Relaxed structures: Te

In pure Te, one Te atom in 27 was replaced by As, I or Bi. All runs used one cell of 27 atoms, in which the atoms and the lattice relaxed.

Te (P3121), relaxed in PBEsol (doubtful: the k-mesh, or the interpolation on it, may be too coarse):
{"group": "P3_121", "cell": {"a": 4.387, "c": 5.911}, "sites": [["Te", "3a", 0, 0.2762, "2/3"]]}

As substituting for Te in Te (P3121), 1 in 27, relaxed in PBEsol (doubtful: the k-mesh, or the interpolation on it, may be too coarse):
27
Lattice="0 7.8602 5.868 -6.536 3.7566 -5.6348 -6.536 -3.7566 5.6348" pbc="T T T"
As -5.281 3.795 -3.731
Te -6.996 4.879 -1.956
Te -7.12 2.754 0.079
Te -2.798 2.75 0.087
Te -11.513 2.558 0.203
Te -9.346 6.615 0.16
Te -4.983 6.599 0.158
Te -6.996 10.571 0.363
Te -7.504 0.039 1.904
Te -3.164 0.039 1.904
Te -9.713 3.881 1.997
Te -5.323 3.895 2.007
Te -0.992 3.901 1.993
Te -7.528 7.793 2.048
Te -3.177 7.813 2.044
Te -4.972 1.121 3.839
Te -9.347 1.188 3.782
Te -4.977 9.136 3.838
Te -11.519 5.095 3.884
Te -7.158 5.084 3.879
Te -2.81 5.079 3.882
Te -9.334 8.943 3.955
Te -7.158 2.853 5.798
Te -4.972 6.816 5.837
Te -9.347 6.749 5.894
Te -5.323 4.042 7.669
Te -7.12 5.184 9.598

I substituting for Te in Te (P3121), 1 in 27, relaxed in PBEsol (doubtful: the k-mesh, or the interpolation on it, may be too coarse):
27
Lattice="0 7.6814 5.7553 -6.6461 3.8959 -5.8236 -6.6461 -3.8959 5.8236" pbc="T T T"
I -5.738 3.884 -3.89
Te -7.585 5.106 -1.64
Te -5.018 6.627 -0.059
Te -7.357 2.69 0.019
Te -11.642 2.768 -0.049
Te -2.737 2.816 -0.033
Te -9.425 6.522 0.049
Te -7.515 -0.012 1.934
Te -3.147 -0.012 1.934
Te -9.802 3.778 1.946
Te -5.457 3.813 1.92
Te -0.866 3.862 1.91
Te -7.512 7.691 1.889
Te -3.156 7.775 1.853
Te -9.385 1.092 3.839
Te -2.779 5.031 3.75
Te -9.384 8.737 3.832
Te -4.996 8.784 3.848
Te -4.969 1.057 3.882
Te -11.664 4.926 3.858
Te -7.279 4.918 3.867
Te -0.939 6.446 5.439
Te -4.969 6.6 5.741
Te -7.279 2.739 5.756
Te -9.385 6.565 5.784
Te -5.457 3.844 7.702
Te -7.357 4.967 9.604

Bi substituting for Te in Te (P3121), 1 in 27, relaxed in PBEsol (doubtful: the k-mesh, or the interpolation on it, may be too coarse):
27
Lattice="0 7.7983 5.9474 -6.5626 3.766 -5.7672 -6.5626 -3.766 5.7672" pbc="T T T"
Bi -5.196 3.796 -3.825
Te -7.165 4.931 -1.896
Te -7.16 2.785 0.054
Te -2.804 2.767 0.052
Te -5.024 6.608 0.117
Te -11.554 2.671 0.152
Te -7.165 10.459 0.193
Te -7.427 0.03 1.942
Te -3.156 0.03 1.942
Te -9.75 3.884 2.031
Te -5.335 3.88 1.992
Te -1.036 3.877 2.022
Te -7.599 7.746 2.043
Te -3.188 7.74 2.034
Te -4.989 1.143 3.838
Te -9.28 1.165 3.866
Te -11.587 5.015 3.949
Te -7.146 4.997 3.935
Te -2.899 4.971 3.925
Te -4.992 8.952 3.913
Te -9.366 8.857 4.013
Te -7.146 2.861 5.897
Te -2.899 2.887 5.908
Te -9.28 6.693 5.966
Te -4.989 6.714 5.994
Te -5.335 3.978 7.84
Te -7.16 5.073 9.779
